Relaxed structures: MgZn3O4

One point defect at a time was put into MgZn3O4: Zn vacancy (site 3 of 3); H interstitial. The perfect cell has 32 atoms. Its lattice was held, and the atoms relaxed.

A neutral Zn vacancy (site 3 of 3) in MgZn3O4 (P3m1), 32-atom cell, spin-polarized, relaxed in PBEsol (GPAW):
{"group": "P3m1", "cell": {"a": 6.498, "c": 10.354}, "sites": [["Mg", "1a", 0, 0, 0.2474], ["Mg", "3d", 0.0005, 0.5002, 0.2474], ["O", "1a", 0, 0, 0.4416], ["O", "1a", 0, 0, 0.9407], ["O", "1b", "1/3", "2/3", 0.1893], ["O", "1b", "1/3", "2/3", 0.7091], ["O", "3d", 0.332, 0.166, 0.1902], ["O", "3d", 0.3331, 0.1666, 0.692], ["O", "3d", 0.501, 0.0021, 0.9409], ["O", "3d", 0.5134, 0.0269, 0.4376], ["Zn", "1a", 0, 0, 0.7497], ["Zn", "1b", "1/3", "2/3", 0.9984], ["Zn", "3d", 0.0029, 0.5015, 0.7471], ["Zn", "3d", 0.3334, 0.1667, 0.0005], ["Zn", "3d", 0.3342, 0.1671, 0.4999]]}

A neutral H interstitial in MgZn3O4 (P3m1), 32-atom cell, relaxed in PBEsol (GPAW):
33
Lattice="6.4976 0 0 -3.2488 5.6271 0 0 0 10.3541" pbc="T T T"
Zn 4.874 0.938 0.03
Zn 1.625 0.851 0.11
Zn -0.075 3.795 0.11
Zn 3.325 3.795 0.112
O 4.873 0.938 1.994
O 1.624 0.95 2.066
O 0.01 3.745 2.066
O 3.239 3.746 2.068
Mg 3.265 0.009 2.578
Mg 6.482 0.009 2.579
Mg 4.873 2.795 2.579
Mg 1.624 2.814 2.685
O 3.277 0.016 4.542
O 6.47 0.016 4.542
O 4.873 2.782 4.542
O 1.624 2.813 4.708
Zn 1.625 0.838 5.148
Zn -0.087 3.802 5.148
Zn 3.335 3.801 5.149
Zn 4.874 0.938 5.244
Zn 1.622 2.812 7.003
O 1.624 0.896 7.156
O 4.873 0.938 7.206
O -0.036 3.772 7.156
O 3.282 3.771 7.157
Zn 3.254 0.003 7.813
Zn 6.491 0.003 7.813
Zn 4.872 2.807 7.813
H 1.629 2.816 9.005
O -1.625 2.816 9.796
O -3.247 5.626 9.796
O -0.001 5.626 9.796
O 1.625 2.814 9.989
